Relaxed structures: In2Ge2O7

Biaxial strain was applied to In2Ge2O7 in the (001) plane. Positive strain is tensile. The atoms and the rest of the lattice relaxed, so that the only stress is the imposed one.

In2Ge2O7 (C2/m), relaxed in GAM (VASP):
{"group": "C2/m", "cell": {"a": 6.839, "b": 8.957, "c": 5.001, "beta": 103.24}, "sites": [["Ge", "4i", 0.2285, 0, 0.4062], ["In", "4g", 0, 0.3083, 0], ["O", "2c", 0, 0, 0.5], ["O", "4i", 0.095, 0.5, 0.2747], ["O", "8j", 0.2373, 0.1633, 0.2103]]}

In2Ge2O7 (C2/m), relaxed in vdW-DF (SIESTA):
{"group": "C2/m", "cell": {"a": 6.92, "b": 9.09, "c": 5.073, "beta": 102.6}, "sites": [["Ge", "4i", 0.2339, 0, 0.4073], ["In", "4g", 0, 0.3056, 0], ["O", "2c", 0, 0, 0.5], ["O", "4i", 0.0887, 0.5, 0.2716], ["O", "8j", 0.2417, 0.1672, 0.2143]]}

In2Ge2O7 (C2/m), +0.5% biaxial strain in the (001) plane, relaxed in r2SCAN (our DFT code):
{"group": "C2/m", "cell": {"a": 6.735, "b": 8.868, "c": 4.923, "beta": 102.73}, "sites": [["Ge", "4i", 0.2324, 0, 0.406], ["In", "4g", 0, 0.3075, 0], ["O", "2c", 0, 0, 0.5], ["O", "4i", 0.0918, 0.5, 0.2729], ["O", "8j", 0.2392, 0.1647, 0.2104]]}

In2Ge2O7 (C2/m), +0.5% biaxial strain in the (001) plane, relaxed in PBEsol (our DFT code):
{"group": "C2/m", "cell": {"a": 6.688, "b": 8.912, "c": 4.939, "beta": 102.37}, "sites": [["Ge", "4i", 0.2354, 0, 0.4048], ["In", "4g", 0, 0.3074, 0], ["O", "2c", 0, 0, 0.5], ["O", "4i", 0.0875, 0.5, 0.2731], ["O", "8j", 0.24, 0.166, 0.2107]]}

In2Ge2O7 (C2/m), +0.5% biaxial strain in the (001) plane, relaxed in GAM (VASP):
{"group": "C2/m", "cell": {"a": 6.874, "b": 9.001, "c": 4.981, "beta": 103.5}, "sites": [["Ge", "4i", 0.2271, 0, 0.4052], ["In", "4g", 0, 0.3087, 0], ["O", "2c", 0, 0, 0.5], ["O", "4i", 0.0955, 0.5, 0.2747], ["O", "8j", 0.2365, 0.1627, 0.2093]]}

In2Ge2O7 (C2/m), +0.5% biaxial strain in the (001) plane, relaxed in vdW-DF (SIESTA):
{"group": "C2/m", "cell": {"a": 6.955, "b": 9.133, "c": 5.054, "beta": 102.91}, "sites": [["Ge", "4i", 0.2324, 0, 0.4062], ["In", "4g", 0, 0.3061, 0], ["O", "2c", 0, 0, 0.5], ["O", "4i", 0.0892, 0.5, 0.2716], ["O", "8j", 0.241, 0.1666, 0.213]]}

In2Ge2O7 (C2/m), +1% biaxial strain in the (001) plane, relaxed in r2SCAN (our DFT code):
{"group": "C2/m", "cell": {"a": 6.768, "b": 8.912, "c": 4.902, "beta": 103.0}, "sites": [["Ge", "4i", 0.2309, 0, 0.4049], ["In", "4g", 0, 0.3079, 0], ["O", "2c", 0, 0, 0.5], ["O", "4i", 0.0924, 0.5, 0.2729], ["O", "8j", 0.2384, 0.1641, 0.2092]]}

In2Ge2O7 (C2/m), +1% biaxial strain in the (001) plane, relaxed in PBEsol (our DFT code):
{"group": "C2/m", "cell": {"a": 6.721, "b": 8.956, "c": 4.917, "beta": 102.64}, "sites": [["Ge", "4i", 0.2338, 0, 0.4038], ["In", "4g", 0, 0.3078, 0], ["O", "2c", 0, 0, 0.5], ["O", "4i", 0.0881, 0.5, 0.2729], ["O", "8j", 0.2393, 0.1654, 0.2094]]}

In2Ge2O7 (C2/m), +1% biaxial strain in the (001) plane, relaxed in GAM (VASP):
{"group": "C2/m", "cell": {"a": 6.909, "b": 9.046, "c": 4.962, "beta": 103.75}, "sites": [["Ge", "4i", 0.2257, 0, 0.4041], ["In", "4g", 0, 0.309, 0], ["O", "2c", 0, 0, 0.5], ["O", "4i", 0.0959, 0.5, 0.2747], ["O", "8j", 0.2356, 0.1622, 0.2082]]}

In2Ge2O7 (C2/m), +1% biaxial strain in the (001) plane, relaxed in vdW-DF (SIESTA):
{"group": "C2/m", "cell": {"a": 6.99, "b": 9.178, "c": 5.034, "beta": 103.17}, "sites": [["Ge", "4i", 0.2309, 0, 0.4051], ["In", "4g", 0, 0.3065, 0], ["O", "2c", 0, 0, 0.5], ["O", "4i", 0.0897, 0.5, 0.2717], ["O", "8j", 0.2402, 0.166, 0.2119]]}

In2Ge2O7 (C2/m), +1.5% biaxial strain in the (001) plane, relaxed in r2SCAN (our DFT code):
{"group": "C2/m", "cell": {"a": 6.802, "b": 8.956, "c": 4.881, "beta": 103.25}, "sites": [["Ge", "4i", 0.2294, 0, 0.4038], ["In", "4g", 0, 0.3083, 0], ["O", "2c", 0, 0, 0.5], ["O", "4i", 0.0929, 0.5, 0.2729], ["O", "8j", 0.2376, 0.1635, 0.208]]}

In2Ge2O7 (C2/m), +1.5% biaxial strain in the (001) plane, relaxed in GAM (VASP):
{"group": "C2/m", "cell": {"a": 6.943, "b": 9.091, "c": 4.942, "beta": 104.0}, "sites": [["Ge", "4i", 0.2243, 0, 0.403], ["In", "4g", 0, 0.3094, 0], ["O", "2c", 0, 0, 0.5], ["O", "4i", 0.0963, 0.5, 0.2747], ["O", "8j", 0.2347, 0.1617, 0.2071]]}

In2Ge2O7 (C2/m), +1.5% biaxial strain in the (001) plane, relaxed in r2SCAN+D3(BJ) (our DFT code):
{"group": "C2/m", "cell": {"a": 6.788, "b": 8.923, "c": 4.87, "beta": 103.14}, "sites": [["Ge", "4i", 0.23, 0, 0.4045], ["In", "4g", 0, 0.3078, 0], ["O", "2c", 0, 0, 0.5], ["O", "4i", 0.0925, 0.5, 0.2723], ["O", "8j", 0.2382, 0.1641, 0.2089]]}

In2Ge2O7 (C2/m), +1.5% biaxial strain in the (001) plane, relaxed in vdW-DF (SIESTA):
{"group": "C2/m", "cell": {"a": 7.025, "b": 9.224, "c": 5.014, "beta": 103.49}, "sites": [["Ge", "4i", 0.2294, 0, 0.4038], ["In", "4g", 0, 0.307, 0], ["O", "2c", 0, 0, 0.5], ["O", "4i", 0.0899, 0.5, 0.2719], ["O", "8j", 0.2394, 0.1653, 0.2106]]}

In2Ge2O7 (C2/m), +1.5% biaxial strain in the (001) plane, other dimensions held, relaxed in r2SCAN (our DFT code) (doubtful: two programs disagree under PBEsol):
{"group": "C2/m", "cell": {"a": 6.801, "b": 8.956, "c": 4.948, "beta": 102.65}, "sites": [["Ge", "4i", 0.2306, 0, 0.4052], ["In", "4g", 0, 0.3085, 0], ["O", "2c", 0, 0, 0.5], ["O", "4i", 0.0938, 0.5, 0.2743], ["O", "8j", 0.2377, 0.1632, 0.208]]}

In2Ge2O7 (C2/m), +1.5% biaxial strain in the (001) plane, other dimensions held, relaxed in PBEsol (our DFT code) (doubtful: two programs disagree under PBEsol):
{"group": "C2/m", "cell": {"a": 6.754, "b": 9.001, "c": 4.964, "beta": 102.26}, "sites": [["Ge", "4i", 0.2336, 0, 0.404], ["In", "4g", 0, 0.3084, 0], ["O", "2c", 0, 0, 0.5], ["O", "4i", 0.0896, 0.5, 0.2745], ["O", "8j", 0.2386, 0.1644, 0.2078]]}

In2Ge2O7 (C2/m), +1.5% biaxial strain in the (001) plane, other dimensions held, relaxed in GAM (VASP):
{"group": "C2/m", "cell": {"a": 6.943, "b": 9.091, "c": 5.004, "beta": 103.43}, "sites": [["Ge", "4i", 0.2254, 0, 0.4045], ["In", "4g", 0, 0.3094, 0], ["O", "2c", 0, 0, 0.5], ["O", "4i", 0.0971, 0.5, 0.2757], ["O", "8j", 0.235, 0.1615, 0.2076]]}

In2Ge2O7 (C2/m), +1.5% biaxial strain in the (001) plane, other dimensions held, relaxed in vdW-DF (SIESTA):
{"group": "C2/m", "cell": {"a": 7.025, "b": 9.224, "c": 5.077, "beta": 102.77}, "sites": [["Ge", "4i", 0.231, 0, 0.4056], ["In", "4g", 0, 0.3069, 0], ["O", "2c", 0, 0, 0.5], ["O", "4i", 0.0909, 0.5, 0.2728], ["O", "8j", 0.2396, 0.1651, 0.2107]]}
